Relaxed structures: Hf4ZrSe10

The amount of Sb in Hf4ZrSe10 was varied, by putting it in place of one Se atom (site 3 of 5) in cells of 45 and 15 atoms. In each cell the atoms and the lattice relaxed.

Hf4ZrSe10 (P-3m1), relaxed in r2SCAN+D3(BJ) (VASP):
{"group": "P-3m1", "cell": {"a": 3.752, "c": 30.963}, "sites": [["Hf", "2c", 0, 0, 0.2], ["Hf", "2c", 0, 0, 0.4], ["Se", "2d", "1/3", "2/3", 0.0511], ["Se", "2d", "1/3", "2/3", 0.25], ["Se", "2d", "1/3", "2/3", 0.45], ["Se", "2d", "1/3", "2/3", 0.6501], ["Se", "2d", "1/3", "2/3", 0.8501], ["Zr", "1a", 0, 0, 0]]}

Hf4ZrSe10 (P-3m1), relaxed in rev-vdW-DF2 (VASP):
{"group": "P-3m1", "cell": {"a": 3.741, "c": 30.804}, "sites": [["Hf", "2c", 0, 0, 0.2], ["Hf", "2c", 0, 0, 0.4], ["Se", "2d", "1/3", "2/3", 0.0521], ["Se", "2d", "1/3", "2/3", 0.2512], ["Se", "2d", "1/3", "2/3", 0.4512], ["Se", "2d", "1/3", "2/3", 0.6513], ["Se", "2d", "1/3", "2/3", 0.8513], ["Zr", "1a", 0, 0, 0]]}

Hf4ZrSe10 (P-3m1), relaxed in vdW-DF (SIESTA):
{"group": "P-3m1", "cell": {"a": 3.85, "c": 32.621}, "sites": [["Hf", "2c", 0, 0, 0.2001], ["Hf", "2c", 0, 0, 0.4], ["Se", "2d", "1/3", "2/3", 0.0491], ["Se", "2d", "1/3", "2/3", 0.2484], ["Se", "2d", "1/3", "2/3", 0.4483], ["Se", "2d", "1/3", "2/3", 0.6482], ["Se", "2d", "1/3", "2/3", 0.8481], ["Zr", "1a", 0, 0, 0]]}

Sb substituting for Se (site 3 of 5) in Hf4ZrSe10 (P-3m1), 3.33% Sb, relaxed in r2SCAN+D3(BJ) (VASP):
{"group": "P31m", "cell": {"a": 6.5, "c": 30.921}, "sites": [["Hf", "3c", 0, 0.6629, 0.5984], ["Hf", "3c", 0, 0.6667, 0.4001], ["Hf", "3c", 0, 0.6667, 0.2001], ["Hf", "3c", 0, 0.6667, 0.8003], ["Sb", "1a", 0, 0, 0.6586], ["Se", "1a", 0, 0, 0.051], ["Se", "1a", 0, 0, 0.2502], ["Se", "1a", 0, 0, 0.4501], ["Se", "1a", 0, 0, 0.8504], ["Se", "2b", "1/3", "2/3", 0.051], ["Se", "2b", "1/3", "2/3", 0.2502], ["Se", "2b", "1/3", "2/3", 0.4502], ["Se", "2b", "1/3", "2/3", 0.6494], ["Se", "2b", "1/3", "2/3", 0.8503], ["Se", "3c", 0, 0.3307, 0.5484], ["Se", "3c", 0, 0.3322, 0.75], ["Se", "3c", 0, "1/3", 0.1499], ["Se", "3c", 0, 0.3333, 0.35], ["Se", "3c", 0, 0.3334, 0.9487], ["Zr", "3c", 0, 0.6667, 0.9999]]}

Sb substituting for Se (site 3 of 5) in Hf4ZrSe10 (P-3m1), 3.33% Sb, relaxed in rev-vdW-DF2 (VASP):
{"group": "P31m", "cell": {"a": 6.475, "c": 30.754}, "sites": [["Hf", "3c", 0, 0.6628, 0.5985], ["Hf", "3c", 0, 0.6667, 0.3999], ["Hf", "3c", 0, 0.6667, 0.2], ["Hf", "3c", 0, 0.6667, 0.8004], ["Sb", "1a", 0, 0, 0.66], ["Se", "1a", 0, 0, 0.0522], ["Se", "1a", 0, 0, 0.2514], ["Se", "1a", 0, 0, 0.4513], ["Se", "1a", 0, 0, 0.8517], ["Se", "2b", "1/3", "2/3", 0.0522], ["Se", "2b", "1/3", "2/3", 0.2514], ["Se", "2b", "1/3", "2/3", 0.4513], ["Se", "2b", "1/3", "2/3", 0.6509], ["Se", "2b", "1/3", "2/3", 0.8516], ["Se", "3c", 0, 0.3314, 0.5473], ["Se", "3c", 0, 0.3317, 0.7488], ["Se", "3c", 0, 0.3333, 0.3485], ["Se", "3c", 0, 0.3333, 0.1486], ["Se", "3c", 0, 0.3334, 0.9477], ["Zr", "3c", 0, 0.6667, 0]]}

Sb substituting for Se (site 3 of 5) in Hf4ZrSe10 (P-3m1), 3.33% Sb, relaxed in vdW-DF (SIESTA):
{"group": "P31m", "cell": {"a": 6.665, "c": 32.777}, "sites": [["Hf", "3c", 0, 0.6653, 0.5972], ["Hf", "3c", 0, "2/3", 0.2001], ["Hf", "3c", 0, 0.6667, 0.3994], ["Hf", "3c", 0, 0.6667, 0.8013], ["Sb", "1a", 0, 0, 0.6562], ["Se", "1a", 0, 0, 0.0494], ["Se", "1a", 0, 0, 0.2482], ["Se", "1a", 0, 0, 0.4474], ["Se", "1a", 0, 0, 0.8494], ["Se", "2b", "1/3", "2/3", 0.0494], ["Se", "2b", "1/3", "2/3", 0.2482], ["Se", "2b", "1/3", "2/3", 0.4474], ["Se", "2b", "1/3", "2/3", 0.6465], ["Se", "2b", "1/3", "2/3", 0.8494], ["Se", "3c", 0, 0.332, 0.5493], ["Se", "3c", 0, 0.3333, 0.3513], ["Se", "3c", 0, "1/3", 0.1521], ["Se", "3c", 0, 0.3333, 0.9515], ["Se", "3c", 0, 0.3334, 0.7532], ["Zr", "3c", 0, "2/3", 0.0004]]}

Sb substituting for Se (site 3 of 5) in Hf4ZrSe10 (P-3m1), 10% Sb, relaxed in r2SCAN+D3(BJ) (VASP):
15
Lattice="3.7275 0 0 -1.8638 3.2281 0 0 0 31.6826" pbc="T T T"
Se 0 2.152 1.495
Se 1.864 1.076 4.549
Hf 0 0 6.111
Se 0 2.152 7.674
Sb 1.864 1.076 10.899
Hf 0 0 13.01
Se 0 2.152 14.517
Se 1.864 1.076 17.605
Hf 0 0 19.168
Se 0 2.152 20.727
Se 1.864 1.076 23.815
Hf 0 0 25.377
Se 0 2.152 26.936
Se 1.864 1.076 29.992
Zr 0 0 31.586

Sb substituting for Se (site 3 of 5) in Hf4ZrSe10 (P-3m1), 10% Sb, relaxed in rev-vdW-DF2 (VASP):
15
Lattice="3.7151 0 0 -1.8575 3.2173 0 0 0 31.4786" pbc="T T T"
Se 0 2.145 1.531
Se 1.858 1.072 4.498
Hf 0 0 6.089
Se 0 2.145 7.685
Sb 1.858 1.072 10.771
Hf 0 0 12.905
Se 0 2.145 14.444
Se 1.858 1.072 17.442
Hf 0 0 19.034
Se 0 2.145 20.622
Se 1.858 1.072 23.622
Hf 0 0 25.214
Se 0 2.145 26.803
Se 1.858 1.072 29.775
Zr 0 0 31.394

Sb substituting for Se (site 3 of 5) in Hf4ZrSe10 (P-3m1), 10% Sb, relaxed in vdW-DF (SIESTA):
15
Lattice="3.8299 0 0 -1.915 3.3168 0 0 0 33.4341" pbc="T T T"
Se 0 2.211 1.494
Se 1.915 1.106 4.848
Hf 0 0 6.432
Se 0 2.211 8.016
Sb 1.915 1.106 11.609
Hf 0 0 13.764
Se 0 2.211 15.29
Se 1.915 1.106 18.651
Hf 0 0 20.235
Se 0 2.211 21.817
Se 1.915 1.106 25.18
Hf 0 0 26.765
Se 0 2.211 28.348
Se 1.915 1.106 31.706
Zr 0 0 33.318
